Computed properties of Ta2WMoN4 (Cm)

The starting structure is that of WN (P6_3mc), with 1/2 of the W replaced by Ta and 1/4 of the W replaced by Mo in one ordered arrangement.

Method
PBEsol: plane-wave DFT, gave the structure

Computing times, on virtual CPUs of a shared Intel Xeon (Granite Rapids) server
Method | k-points | One run
PBEsol | 13×13×13 | 1.7 min on 8 CPUs
r2SCAN | 13×13×13 | 4.4 min on 2 CPUs
One run is the wall time to compute the 8-atom cell from scratch, at fixed geometry with those k-points, plus any analysis of its bands, orbitals and charges, which differs between methods.

The density of states is a broadened average over interpolated bands, and can be 20% or more from the value at the Fermi level itself.

Structure
data_Ta2WMoN4
_symmetry_space_group_name_H-M 'Cm'
_symmetry_Int_Tables_number 8
_cell_length_a 13.242
_cell_length_b 3.054
_cell_length_c 5.291
_cell_angle_alpha 90
_cell_angle_beta 113.53
_cell_angle_gamma 90
loop_
_atom_site_label
_atom_site_fract_x
_atom_site_fract_y
_atom_site_fract_z
N1 0.987 0 0.318
N2 0.237 0 0.8976
N3 0.4862 0 0.8218
N4 0.7375 0 0.4107
Mo1 0.8258 0 0.1584
Ta1 0.0751 0 0.74
Ta2 0.5748 0 0.2433
W1 0.3266 0 0.6602

Properties
Property | PBEsol
Formation energy (eV/atom) | −0.525
Volume per atom (Å³) | 12.26
Density of states at E_F (states/eV per atom) | 0.68

It has no band gap in PBEsol, and the states at the Fermi level are mainly Ta d, Mo d and W d. The machine-learned potential SevenNet-l3i5 has no result, as it relaxes the parent to another structure.